Relaxed structures: VO2

Films of VO2 with (100) faces were cut to different thicknesses. Each has the bulk's composition, and bare surfaces. The in-plane lattice was held at the bulk's, and all atoms relaxed.

The (100) surface of VO2 (I4/m), 5.0 Å film, spin-polarized, relaxed in r2SCAN:
12
Lattice="2.8392 0 0 0 10.0271 0 0 0 17.1275" pbc="T T F"
O 1.42 3.241 6.466
V 0 3.308 7.534
O 0 7.794 7.518
O 0 5.284 7.621
V 1.42 6.485 7.97
O 0 1.565 8.162
O 1.42 3.449 8.965
V 0 8.556 9.157
O 1.42 9.756 9.507
V 1.42 1.706 9.593
O 1.42 7.247 9.609
O 0 1.773 10.661

The (100) surface of VO2 (I4/m), 5.0 Å film, spin-polarized, relaxed in PBEsol:
12
Lattice="2.8095 0 0 0 9.99 0 0 0 17.1275" pbc="T T F"
O 1.405 3.247 6.464
V 0 3.298 7.546
O 0 7.812 7.497
O 0 5.282 7.637
V 1.405 6.505 7.933
O 0 1.556 8.155
O 1.405 3.439 8.973
V 0 8.48 9.195
O 1.405 9.703 9.49
V 1.405 1.697 9.581
O 1.405 7.173 9.63
O 0 1.748 10.664

The (100) surface of VO2 (I4/m), 10.0 Å film, spin-polarized, relaxed in r2SCAN:
24
Lattice="2.8392 0 0 0 10.0271 0 0 0 22.1223" pbc="T T F"
O 1.42 3.252 6.356
V 0 3.348 7.411
O 0 5.272 7.595
O 0 7.723 7.775
O 0 1.486 8.024
V 1.42 6.476 8.062
O 1.42 3.344 8.874
V 1.42 1.576 9.277
O 1.42 9.581 9.389
O 1.42 6.907 9.733
V 0 8.398 9.661
O 0 1.585 10.624
O 0 8.442 11.498
O 1.42 3.12 12.389
V 0 1.63 12.461
O 1.42 0.446 12.733
V 1.42 8.451 12.845
O 1.42 6.683 13.248
V 1.42 3.551 14.06
O 0 8.541 14.098
O 0 2.304 14.347
O 0 4.755 14.527
V 0 6.679 14.711
O 1.42 6.775 15.766

The (100) surface of VO2 (I4/m), 10.0 Å film, spin-polarized, relaxed in PBEsol:
24
Lattice="2.8095 0 0 0 9.99 0 0 0 22.1223" pbc="T T F"
O 1.405 3.229 6.365
V 0 3.309 7.442
O 0 5.234 7.612
O 0 7.691 7.759
O 0 1.419 7.976
V 1.405 6.452 8.051
O 1.405 3.294 8.875
V 1.405 1.486 9.239
O 1.405 9.516 9.431
V 0 8.297 9.709
O 1.405 6.861 9.759
O 0 1.573 10.588
O 0 8.417 11.535
V 0 1.693 12.414
O 1.405 3.129 12.364
O 1.405 0.474 12.691
V 1.405 8.504 12.883
O 1.405 6.696 13.247
V 1.405 3.538 14.072
O 0 8.571 14.147
O 0 2.299 14.363
O 0 4.756 14.511
V 0 6.681 14.681
O 1.405 6.76 15.757
